Relaxed structures: InGa2Al2Sb5

Biaxial strain was applied to InGa2Al2Sb5 in the (0001) plane. Positive strain is tensile. Indices refer to the conventional cell of the ordered crystal (R3m). The atoms and the rest of the lattice relaxed, so that the only stress is the imposed one.

InGa2Al2Sb5 (R3m), relaxed in PBE (VASP):
{"group": "R3m", "cell": {"a": 4.458, "c": 54.663}, "sites": [["Al", "3a", 0, 0, 0.198], ["Al", "3a", 0, 0, 0.7992], ["Ga", "3a", 0, 0, 0.002], ["Ga", "3a", 0, 0, 0.4005], ["In", "3a", 0, 0, 0.6005], ["Sb", "3a", 0, 0, 0.0513], ["Sb", "3a", 0, 0, 0.2471], ["Sb", "3a", 0, 0, 0.4499], ["Sb", "3a", 0, 0, 0.6528], ["Sb", "3a", 0, 0, 0.8487]]}

InGa2Al2Sb5 (R3m), -2% biaxial strain in the (0001) plane, relaxed in PBE (VASP):
{"group": "R3m", "cell": {"a": 4.369, "c": 55.214}, "sites": [["Al", "3a", 0, 0, 0.2006], ["Al", "3a", 0, 0, 0.8018], ["Ga", "3a", 0, 0, 0.5992], ["Ga", "3a", 0, 0, 0.9976], ["In", "3a", 0, 0, 0.399], ["Sb", "3a", 0, 0, 0.1517], ["Sb", "3a", 0, 0, 0.3474], ["Sb", "3a", 0, 0, 0.5504], ["Sb", "3a", 0, 0, 0.7532], ["Sb", "3a", 0, 0, 0.949]]}

InGa2Al2Sb5 (R3m), -1% biaxial strain in the (0001) plane, relaxed in PBE (VASP):
{"group": "R3m", "cell": {"a": 4.413, "c": 54.934}, "sites": [["Al", "3a", 0, 0, 0.2007], ["Al", "3a", 0, 0, 0.8019], ["Ga", "3a", 0, 0, 0.5993], ["Ga", "3a", 0, 0, 0.9978], ["In", "3a", 0, 0, 0.3993], ["Sb", "3a", 0, 0, 0.1515], ["Sb", "3a", 0, 0, 0.3473], ["Sb", "3a", 0, 0, 0.5503], ["Sb", "3a", 0, 0, 0.753], ["Sb", "3a", 0, 0, 0.9488]]}

InGa2Al2Sb5 (R3m), +1% biaxial strain in the (0001) plane, relaxed in PBE (VASP):
{"group": "R3m", "cell": {"a": 4.502, "c": 54.396}, "sites": [["Al", "3a", 0, 0, 0.2009], ["Al", "3a", 0, 0, 0.8021], ["Ga", "3a", 0, 0, 0.5996], ["Ga", "3a", 0, 0, 0.9982], ["In", "3a", 0, 0, 0.3997], ["Sb", "3a", 0, 0, 0.1511], ["Sb", "3a", 0, 0, 0.3472], ["Sb", "3a", 0, 0, 0.5499], ["Sb", "3a", 0, 0, 0.7527], ["Sb", "3a", 0, 0, 0.9486]]}

InGa2Al2Sb5 (R3m), +2% biaxial strain in the (0001) plane, relaxed in PBE (VASP):
{"group": "R3m", "cell": {"a": 4.547, "c": 54.133}, "sites": [["Al", "3a", 0, 0, 0.201], ["Al", "3a", 0, 0, 0.8022], ["Ga", "3a", 0, 0, 0.5997], ["Ga", "3a", 0, 0, 0.9983], ["In", "3a", 0, 0, 0.4], ["Sb", "3a", 0, 0, 0.151], ["Sb", "3a", 0, 0, 0.3471], ["Sb", "3a", 0, 0, 0.5497], ["Sb", "3a", 0, 0, 0.7525], ["Sb", "3a", 0, 0, 0.9485]]}

InGa2Al2Sb5 (R3m), +2% biaxial strain in the (0001) plane, other dimensions held, relaxed in PBE (VASP):
{"group": "R3m", "cell": {"a": 4.547, "c": 54.662}, "sites": [["Al", "3a", 0, 0, 0.2009], ["Al", "3a", 0, 0, 0.8021], ["Ga", "3a", 0, 0, 0.5996], ["Ga", "3a", 0, 0, 0.9982], ["In", "3a", 0, 0, 0.3999], ["Sb", "3a", 0, 0, 0.1511], ["Sb", "3a", 0, 0, 0.3472], ["Sb", "3a", 0, 0, 0.5498], ["Sb", "3a", 0, 0, 0.7526], ["Sb", "3a", 0, 0, 0.9486]]}
